Relaxed structures: Ga2AlSbAs2

Films of Ga2AlSbAs2 with (010) faces were cut to different thicknesses. Each has the bulk's composition, and bare surfaces. Indices refer to the conventional cell of the ordered crystal (Imm2). The in-plane lattice was held at the bulk's, and all atoms relaxed.

The (010) surface of Ga2AlSbAs2 (Imm2), 6.3 Å film, relaxed in PBE (GPAW):
6
Lattice="4.1898 0 0 0 5.9033 0 0 0 17.3861" pbc="T T F"
As 2.095 1.528 6.384
Ga 0 0.303 6.968
Al 2.095 2.492 8.693
Sb 0 4.177 8.693
Ga 0 0.303 10.418
As 2.095 1.528 11.002

The (010) surface of Ga2AlSbAs2 (Imm2), 12.5 Å film, relaxed in PBE (GPAW):
12
Lattice="4.1898 0 0 0 5.9033 0 0 0 23.6467" pbc="T T F"
As 2.095 1.584 6.359
Ga 0 0.394 7.011
Al 2.095 2.683 8.594
Sb 0 4.299 8.742
As 2.095 1.393 10.75
Ga 0 5.881 10.924
Ga 2.095 2.929 12.723
As 0 4.344 12.897
Sb 2.095 1.348 14.905
Al 0 5.635 15.053
Ga 2.095 3.346 16.636
As 0 4.536 17.287

The (010) surface of Ga2AlSbAs2 (Imm2), 18.8 Å film, relaxed in PBE (GPAW):
18
Lattice="4.1898 0 0 0 5.9033 0 0 0 29.9072" pbc="T T F"
As 2.095 1.622 6.364
Ga 0 0.427 7.002
Al 2.095 2.713 8.605
Sb 0 4.33 8.726
As 2.095 1.426 10.764
Ga 0 0.009 10.901
Ga 2.095 2.949 12.754
As 0 4.363 12.858
Sb 2.095 1.417 14.954
Al 0 5.703 14.954
As 0 4.363 17.049
Ga 2.095 2.949 17.153
Ga 0 0.009 19.006
As 2.095 1.426 19.144
Sb 0 4.33 21.181
Al 2.095 2.713 21.303
Ga 0 0.427 22.906
As 2.095 1.622 23.543
